Relaxed structures: Si5C

Films of Si5C with (100) faces were cut to different thicknesses. Hydrogen caps every broken bond. The in-plane lattice was held at the bulk's, and all atoms relaxed.

Si5C (I-4m2), relaxed in r2SCAN+rVV10:
{"group": "I-4m2", "cell": {"a": 3.574, "c": 15.411}, "sites": [["C", "2c", 0, 0.5, 0.25], ["Si", "2b", 0, 0, 0.5], ["Si", "4e", 0, 0, 0.1855], ["Si", "4f", 0, 0.5, 0.5922]]}

The (100) surface of Si5C (I-4m2), 3.6 Å film, hydrogen-capped, relaxed in r2SCAN:
24
Lattice="3.5803 0 0 0 15.4319 0 0 0 17.3615" pbc="T T F"
H 0 13.497 5.958
H 1.79 11.058 6.316
H 1.79 1.174 6.447
H 0 7.94 6.655
H 1.79 5.643 7.034
Si 0 14.159 7.295
H 0 3.349 7.395
Si 1.79 0.133 7.522
Si 1.79 10.352 7.631
Si 0 8.93 7.767
C 0 3.921 8.335
Si 1.79 4.887 8.316
C 1.79 11.637 9.027
Si 0 12.603 9.045
Si 1.79 1.214 9.594
Si 0 2.637 9.731
Si 0 7.849 9.84
H 1.79 11.065 9.967
Si 1.79 6.443 10.067
H 0 13.359 10.328
H 1.79 0.224 10.707
H 0 8.889 10.914
H 0 3.342 11.045
H 1.79 5.781 11.403

The (100) surface of Si5C (I-4m2), 3.6 Å film, hydrogen-capped, relaxed in r2SCAN+rVV10:
24
Lattice="3.5744 0 0 0 15.4106 0 0 0 17.3615" pbc="T T F"
H 0 13.468 5.971
H 1.787 11.068 6.325
H 1.787 1.174 6.46
H 0 7.932 6.641
H 1.787 5.641 7.018
Si 0 14.133 7.308
H 0 3.328 7.383
Si 1.787 0.131 7.534
Si 1.787 10.346 7.633
Si 0 8.919 7.758
C 0 3.91 8.319
Si 1.787 4.877 8.298
C 1.787 11.615 9.043
Si 0 12.583 9.063
Si 1.787 1.214 9.604
Si 0 2.64 9.729
Si 0 7.837 9.828
H 1.787 11.033 9.978
Si 1.787 6.427 10.054
H 0 13.346 10.343
H 1.787 0.227 10.721
H 0 8.88 10.902
H 0 3.363 11.036
H 1.787 5.763 11.39

The (100) surface of Si5C (I-4m2), 5.4 Å film, hydrogen-capped, relaxed in r2SCAN:
30
Lattice="3.5803 0 0 0 15.4319 0 0 0 19.145" pbc="T T F"
H 1.79 0.864 6.441
H 0 8.525 6.439
H 0 13.234 6.387
H 1.79 5.404 6.452
H 1.79 11.525 6.811
H 0 3.085 7.162
Si 0 14.022 7.649
Si 1.79 0.012 7.67
Si 1.79 4.777 7.802
Si 0 9.182 7.777
C 0 3.826 7.976
Si 1.79 10.6 7.978
Si 1.79 1.346 9.573
Si 0 2.787 9.573
Si 1.79 6.293 9.573
Si 0 7.701 9.573
C 1.79 11.634 9.573
Si 0 12.653 9.573
C 0 3.826 11.169
Si 1.79 10.6 11.167
Si 1.79 4.777 11.343
Si 0 9.182 11.368
Si 1.79 0.012 11.475
Si 0 14.022 11.496
H 0 3.085 11.983
H 1.79 11.525 12.334
H 1.79 0.864 12.704
H 1.79 5.404 12.693
H 0 8.525 12.706
H 0 13.234 12.758

The (100) surface of Si5C (I-4m2), 5.4 Å film, hydrogen-capped, relaxed in r2SCAN+rVV10:
30
Lattice="3.5744 0 0 0 15.4106 0 0 0 19.145" pbc="T T F"
H 1.787 0.871 6.441
H 0 8.507 6.438
H 0 13.211 6.385
H 1.787 5.404 6.451
H 1.787 11.516 6.811
H 0 3.073 7.162
Si 0 14.001 7.648
Si 1.787 0.014 7.668
Si 1.787 4.77 7.8
Si 0 9.167 7.776
C 0 3.819 7.974
Si 1.787 10.587 7.977
Si 1.787 1.343 9.573
Si 0 2.783 9.573
Si 1.787 6.281 9.573
Si 0 7.69 9.573
C 1.787 11.619 9.573
Si 0 12.636 9.573
C 0 3.819 11.171
Si 1.787 10.587 11.168
Si 1.787 4.77 11.345
Si 0 9.167 11.369
Si 1.787 0.014 11.477
Si 0 14.001 11.497
H 0 3.073 11.983
H 1.787 11.516 12.334
H 1.787 0.871 12.704
H 1.787 5.404 12.694
H 0 8.507 12.707
H 0 13.211 12.76

The (100) surface of Si5C (I-4m2), 7.1 Å film, hydrogen-capped, relaxed in r2SCAN:
36
Lattice="3.5803 0 0 0 15.4319 0 0 0 20.9286" pbc="T T F"
H 0 8.779 6.259
H 1.79 5.09 6.358
H 0 13.354 6.401
H 1.79 0.931 6.558
H 1.79 11.674 6.896
H 0 2.865 7.329
Si 0 9.286 7.662
Si 0 14.068 7.707
Si 1.79 0.062 7.777
Si 1.79 4.608 7.767
Si 1.79 10.679 8.005
C 0 3.695 8.054
Si 0 7.68 9.336
Si 1.79 6.271 9.381
C 1.79 11.641 9.649
Si 0 12.665 9.609
Si 1.79 1.343 9.725
Si 0 2.792 9.738
Si 0 9.059 11.203
Si 1.79 10.508 11.191
C 0 3.925 11.28
Si 1.79 4.949 11.32
Si 0 13.987 11.548
Si 1.79 15.396 11.593
Si 0 2.963 12.923
C 1.79 11.411 12.874
Si 1.79 6.352 13.221
Si 0 7.778 13.152
Si 0 12.324 13.162
Si 1.79 1.57 13.267
H 1.79 10.581 13.599
H 0 3.958 14.032
H 0 8.647 14.37
H 1.79 5.638 14.528
H 0 12.805 14.571
H 1.79 1.063 14.67

The (100) surface of Si5C (I-4m2), 7.1 Å film, hydrogen-capped, relaxed in r2SCAN+rVV10:
36
Lattice="3.5744 0 0 0 15.4106 0 0 0 20.9286" pbc="T T F"
H 0 8.768 6.254
H 1.787 5.082 6.356
H 0 13.334 6.4
H 1.787 0.943 6.564
H 1.787 11.667 6.897
H 0 2.849 7.332
Si 0 9.273 7.659
Si 0 14.048 7.708
Si 1.787 0.066 7.78
Si 1.787 4.596 7.765
Si 1.787 10.668 8.005
C 0 3.683 8.054
Si 0 7.668 9.331
Si 1.787 6.259 9.379
C 1.787 11.628 9.649
Si 0 12.648 9.61
Si 1.787 1.338 9.731
Si 0 2.788 9.741
Si 0 9.044 11.198
Si 1.787 10.493 11.188
C 0 3.923 11.279
Si 1.787 4.943 11.319
Si 0 13.964 11.55
Si 1.787 15.373 11.598
Si 0 2.963 12.923
C 1.787 11.389 12.875
Si 0 7.772 13.149
Si 1.787 6.343 13.221
Si 0 12.302 13.163
Si 1.787 1.568 13.27
H 1.787 10.554 13.596
H 0 3.961 14.031
H 0 8.648 14.364
H 1.787 5.629 14.529
H 0 12.788 14.572
H 1.787 1.062 14.674
